Relaxed structures: Ba2LaTaO6

One point defect at a time was put into Ba2LaTaO6: O vacancy (4-fold site); La-on-Ba antisite; Ta interstitial. The perfect cell has 30 atoms. Its lattice was held, and the atoms relaxed.

A neutral O vacancy (4-fold site) in Ba2LaTaO6 (C2/m), 30-atom cell, relaxed in PBEsol (VASP):
29
Lattice="-3.5364 0 5.0294 6.9492 0 5.0284 -5.2428 9.094 0.0005" pbc="T T T"
Ba -3.533 6.042 1.29
O -0.679 4.421 1.54
O -0.738 1.608 1.555
Ta -1.768 3.036 2.5
Ta -1.764 9.067 2.509
O -2.766 4.499 3.423
O -2.825 1.653 3.488
O -2.878 7.764 3.474
Ba -0.07 0.006 3.728
Ba -0.005 6.015 3.72
O 4.807 0.009 4.013
O -0.394 3.02 3.973
O -5.673 6.057 4.02
La 1.698 3.019 5.03
La -3.53 6.056 5.019
La 1.687 9.086 5.02
O -1.381 6.06 6.049
O -1.432 0.088 6.133
O 3.824 3.046 6.063
Ba 3.447 0.014 6.318
Ba -1.81 3.015 6.302
O 0.966 1.421 6.594
O 1.04 4.659 6.595
O 1.004 7.474 6.62
O -4.183 7.686 6.626
Ta -0.059 6.052 7.543
O -1.099 4.605 8.476
O -1.137 7.419 8.526
Ba 1.655 3.013 8.76

A neutral La-on-Ba antisite in Ba2LaTaO6 (C2/m), 30-atom cell, relaxed in PBEsol (VASP):
30
Lattice="-3.5364 0 5.0294 6.9492 0 5.0284 -5.2428 9.094 0.0005" pbc="T T T"
Ba -3.496 6.138 1.271
O -0.648 4.313 1.45
O -0.628 1.447 1.808
Ta 3.419 0 2.499
Ta -1.743 3.012 2.527
O 2.13 1.313 3.39
O -2.738 4.507 3.397
O -3.112 7.781 3.391
O -2.86 1.671 3.557
La -0.005 0 3.659
Ba 0.005 5.942 3.708
O 4.689 0 4.024
O -0.393 3.052 4.018
O -5.635 6.042 4.019
La 6.895 0 5.029
La 1.741 3.016 5.032
La -3.502 6.078 5.032
O -1.273 0 5.803
O 3.905 2.86 6.04
O -1.338 6.234 6.04
Ba -1.79 2.956 6.3
Ba 3.416 0 6.413
O 1.059 4.781 6.479
O 0.932 1.465 6.665
O -4.311 7.629 6.665
O 1.079 7.647 6.837
Ta -0.036 6.082 7.556
O -1.032 4.587 8.426
O -1.153 7.423 8.586
Ba 1.711 3.152 8.737

A neutral Ta interstitial in Ba2LaTaO6 (C2/m), 30-atom cell, spin-polarized, relaxed in PBEsol (VASP):
31
Lattice="-3.5364 0 5.0294 6.9492 0 5.0284 -5.2428 9.094 0.0005" pbc="T T T"
Ba -3.928 6.063 0.689
O -0.695 1.764 1.432
O -0.664 4.574 1.897
Ta -1.84 3.035 2.471
Ta -1.84 9.091 2.471
Ta -2.017 6.063 2.666
O -2.897 1.55 3.258
O 2.346 1.481 3.257
Ba -0.132 0.016 3.584
O -2.895 4.334 3.639
O -2.895 7.791 3.639
O -5.64 6.063 3.776
O 4.739 0.218 3.999
O -0.504 2.813 4
Ba 0.347 6.063 4.107
La 1.656 2.884 4.942
La -3.737 6.063 5.112
O 3.836 3.165 5.981
O -6.65 8.96 5.982
O -1.56 6.063 6.118
Ba -1.856 3.173 6.256
Ba -1.856 8.952 6.256
O 0.822 4.611 6.402
O 0.822 7.514 6.402
O 1.012 1.268 6.461
O -4.201 7.551 6.926
Ta -0.11 6.063 7.438
O -1.045 4.609 8.475
O -1.045 7.517 8.475
Ba 1.574 3.015 8.613
La 3.363 0.148 9.971
